Relaxed structures: PtSSe

Biaxial strain was applied to PtSSe in the (001) plane. Positive strain is tensile. Indices refer to the conventional cell of the ordered crystal (C2/m). The atoms and the rest of the lattice relaxed, so that the only stress is the imposed one.

PtSSe (C2/m), relaxed in PBE+D3(BJ) (VASP):
{"group": "C2/m", "cell": {"a": 11.392, "b": 3.675, "c": 6.365, "beta": 123.58}, "sites": [["Pt", "4i", 0.2487, 0.5, 0.7565], ["S", "4i", 0.1227, 0, 0.7908], ["Se", "4i", 0.115, 0.5, 0.2831]]}

PtSSe (C2/m), -0.8% biaxial strain in the (001) plane, relaxed in PBE+D3(BJ) (VASP):
{"group": "C2/m", "cell": {"a": 11.302, "b": 3.646, "c": 6.378, "beta": 123.7}, "sites": [["Pt", "4i", 0.2487, 0.5, 0.7564], ["S", "4i", 0.1212, 0, 0.7909], ["Se", "4i", 0.1136, 0.5, 0.283]]}

PtSSe (C2/m), -1.6% biaxial strain in the (001) plane, relaxed in PBE+D3(BJ) (VASP):
{"group": "C2/m", "cell": {"a": 11.211, "b": 3.616, "c": 6.391, "beta": 123.82}, "sites": [["Pt", "4i", 0.2485, 0.5, 0.7563], ["S", "4i", 0.1198, 0, 0.791], ["Se", "4i", 0.1121, 0.5, 0.2831]]}

PtSSe (C2/m), -2.4% biaxial strain in the (001) plane, relaxed in PBE+D3(BJ) (VASP):
{"group": "C2/m", "cell": {"a": 11.12, "b": 3.587, "c": 6.404, "beta": 123.9}, "sites": [["Pt", "4i", 0.2484, 0.5, 0.7562], ["S", "4i", 0.1184, 0, 0.7913], ["Se", "4i", 0.1108, 0.5, 0.2833]]}

PtSSe (C2/m), -2.4% biaxial strain in the (001) plane, other dimensions held, relaxed in PBE+D3(BJ) (VASP):
{"group": "C2/m", "cell": {"a": 11.119, "b": 3.587, "c": 6.319, "beta": 122.94}, "sites": [["Pt", "4i", 0.2486, 0.5, 0.7563], ["S", "4i", 0.1185, 0, 0.7913], ["Se", "4i", 0.1107, 0.5, 0.2836]]}
